Relaxed structures: ZnO

One point defect at a time was put into ZnO: O vacancy; H interstitial. The perfect cell has 32 atoms. Its lattice was held, and the atoms relaxed.

A neutral O vacancy in ZnO (Fm-3m), 32-atom cell, relaxed in PBE+D3(BJ) (VASP):
{"group": "Im-3m", "cell": {"a": 8.604}, "sites": [["O", "6b", 0, 0, 0.5], ["O", "24h", 0, 0.2493, 0.2493], ["Zn", "8c", 0.25, 0.25, 0.25], ["Zn", "12d", 0, 0.25, 0.5], ["Zn", "12e", 0, 0, 0.2413]]}

A neutral H interstitial in ZnO (Fm-3m), 32-atom cell, relaxed in PBE+D3(BJ) (VASP):
{"group": "Fmm2", "cell": {"a": 8.604, "b": 12.168, "c": 12.168}, "sites": [["H", "4a", 0, 0, 0.5537], ["O", "4a", 0, 0, 0.123], ["O", "4a", 0, 0, 0.3863], ["O", "4a", 0, 0, 0.6354], ["O", "4a", 0, 0, 0.8704], ["O", "8c", 0, 0.2449, 0.8665], ["O", "8c", 0, 0.2497, 0.6199], ["O", "16e", 0.2463, 0.1243, 0.2475], ["O", "16e", 0.2477, 0.125, 0.4985], ["Zn", "8b", 0.25, 0.25, 0.1222], ["Zn", "8b", 0.25, 0.25, 0.3699], ["Zn", "8c", 0, 0.1216, 0.9958], ["Zn", "8c", 0, 0.1245, 0.2457], ["Zn", "8c", 0, 0.1285, 0.7475], ["Zn", "8c", 0, 0.1441, 0.4862], ["Zn", "8d", 0.2419, 0, 0.1233], ["Zn", "8d", 0.2485, 0, 0.3734]]}
